Relaxed structures: Li2TaNbO6

One point defect at a time was put into Li2TaNbO6: Li vacancy (site 1 of 2); Ta-on-Li antisite (site 2 of 2); Li-on-Ta antisite. The perfect cell has 40 atoms. Its lattice was held, and the atoms relaxed.

A neutral Ta-on-Li antisite (site 2 of 2) in Li2TaNbO6 (R3), 40-atom cell, spin-polarized, relaxed in PBEsol (Quantum ESPRESSO):
{"group": "R3", "cell": {"a": 10.268, "c": 13.789}, "sites": [["Li", "3a", 0, 0, 0.2731], ["Li", "9b", 0.0094, 0.5025, 0.2812], ["Li", "9b", 0.1618, 0.3362, 0.1094], ["Nb", "3a", 0, 0, 0.496], ["Nb", "9b", 0.0077, 0.5089, 0.4925], ["O", "9b", 0.0002, 0.6808, 0.2349], ["O", "9b", 0.0025, 0.1556, 0.9051], ["O", "9b", 0.0049, 0.1931, 0.2317], ["O", "9b", 0.0056, 0.3106, 0.7307], ["O", "9b", 0.0146, 0.8541, 0.3963], ["O", "9b", 0.1616, 0.6673, 0.3931], ["O", "9b", 0.172, 0.1537, 0.0726], ["O", "9b", 0.1732, 0.0256, 0.5611], ["Ta", "3a", 0, 0, 0.0064], ["Ta", "3a", 0, 0, 0.8044], ["Ta", "9b", 0.0107, 0.5027, 0.9895]]}

A neutral Li-on-Ta antisite in Li2TaNbO6 (R3), 40-atom cell, relaxed in PBEsol (Quantum ESPRESSO):
{"group": "R3", "cell": {"a": 10.268, "c": 13.789}, "sites": [["Li", "3a", 0, 0, 0.2844], ["Li", "3a", 0, 0, 0.7954], ["Li", "3a", 0, 0, 0.9914], ["Li", "9b", 0.0014, 0.5017, 0.7749], ["Li", "9b", 0.1743, 0.3499, 0.6147], ["Nb", "3a", 0, 0, 0.4998], ["Nb", "9b", 0.1696, 0.8291, 0.8297], ["O", "9b", 0.0015, 0.8146, 0.734], ["O", "9b", 0.0034, 0.6872, 0.2364], ["O", "9b", 0.0048, 0.3185, 0.7312], ["O", "9b", 0.0083, 0.187, 0.2321], ["O", "9b", 0.0161, 0.1645, 0.8881], ["O", "9b", 0.0185, 0.8577, 0.4003], ["O", "9b", 0.1724, 0.6956, 0.7302], ["O", "9b", 0.1728, 0.0237, 0.5662], ["Ta", "9b", 0.0006, 0.5012, 0.9968]]}
